Relaxed structures: Al2BP3

The outermost plane of P on both faces of a (100) film of Al2BP3 was replaced by N, As or Sb. The film has 24 atoms in its cell. They relaxed, at the in-plane lattice that an earlier step gave it.

A (100) film of Al2BP3, about 7 Å thick (on the ordered crystal's own axes), relaxed in PBEsol:
24
Lattice="10.9419 0 0 0 5.2521 0 0 0 18.3761" pbc="T T F"
P 1.54 1.502 6.273
P 9.402 1.502 6.273
P 5.471 1.009 6.479
Al 3.627 2.361 6.904
Al 7.315 2.361 6.904
B 0 2.383 7.012
Al 1.767 0.126 8.18
Al 9.175 0.126 8.18
B 5.471 0.075 8.253
P 3.833 4.214 8.278
P 7.109 4.214 8.278
P 0 3.763 8.383
P 5.471 1.137 9.993
P 1.638 1.588 10.099
P 9.303 1.588 10.099
B 0 2.701 10.123
Al 3.704 2.752 10.196
Al 7.237 2.752 10.196
B 5.471 5.009 11.365
Al 1.844 4.987 11.472
Al 9.098 4.987 11.472
P 0 3.635 11.897
P 3.931 4.128 12.103
P 7.011 4.128 12.103

A (100) film of Al2BP3, about 7 Å thick (on the ordered crystal's own axes), with N for the outermost P, relaxed in PBEsol:
24
Lattice="10.9419 0 0 0 5.2521 0 0 0 18.8299" pbc="T T F"
P 5.471 1.148 6.687
Al 3.182 2.205 7.244
Al 7.76 2.205 7.244
N 1.353 1.597 7.334
N 9.588 1.597 7.334
B 0 2.161 7.504
B 5.471 0.038 8.294
P 3.717 4.268 8.251
P 7.225 4.268 8.251
Al 1.672 0.202 8.561
Al 9.27 0.202 8.561
P 0 3.742 8.769
P 5.471 1.116 10.061
Al 3.799 2.828 10.269
Al 7.143 2.828 10.269
B 0 2.664 10.536
P 1.754 1.642 10.579
P 9.188 1.642 10.579
B 5.471 4.787 11.326
N 4.118 4.223 11.496
N 6.824 4.223 11.496
Al 2.289 4.831 11.586
Al 8.653 4.831 11.586
P 0 3.774 12.143

A (100) film of Al2BP3, about 7 Å thick (on the ordered crystal's own axes), with As for the outermost P, relaxed in PBEsol:
24
Lattice="10.9419 0 0 0 5.2521 0 0 0 18.8299" pbc="T T F"
As 1.59 1.492 6.318
As 9.352 1.492 6.318
P 5.471 0.975 6.752
Al 3.681 2.383 7.144
Al 7.261 2.383 7.144
B 0 2.418 7.163
Al 1.783 0.116 8.361
Al 9.159 0.116 8.361
B 5.471 0.076 8.544
P 0 3.768 8.553
P 3.842 4.207 8.568
P 7.1 4.207 8.568
P 5.471 1.142 10.277
P 1.629 1.581 10.262
P 9.313 1.581 10.262
B 0 2.702 10.286
Al 3.688 2.742 10.469
Al 7.254 2.742 10.469
Al 1.79 5.009 11.686
B 5.471 5.044 11.667
Al 9.152 5.009 11.686
P 0 3.601 12.078
As 3.881 4.118 12.512
As 7.061 4.118 12.512

A (100) film of Al2BP3, about 7 Å thick (on the ordered crystal's own axes), with Sb for the outermost P, relaxed in PBEsol:
24
Lattice="10.9419 0 0 0 5.2521 0 0 0 18.8299" pbc="T T F"
Sb 1.73 1.516 5.939
Sb 9.212 1.516 5.939
P 5.471 0.901 6.942
B 0 2.493 6.935
Al 3.781 2.426 7.232
Al 7.16 2.426 7.232
Al 1.83 0.074 8.226
Al 9.112 0.074 8.226
P 0 3.771 8.375
B 5.471 0.062 8.745
P 3.852 4.189 8.749
P 7.09 4.189 8.749
P 1.619 1.563 10.081
P 9.323 1.563 10.081
B 0 2.688 10.085
P 5.471 1.145 10.455
Al 3.641 2.7 10.603
Al 7.301 2.7 10.603
Al 1.689 5.052 11.598
Al 9.252 5.052 11.598
P 0 3.527 11.888
B 5.471 5.119 11.895
Sb 3.741 4.142 12.891
Sb 7.201 4.142 12.891
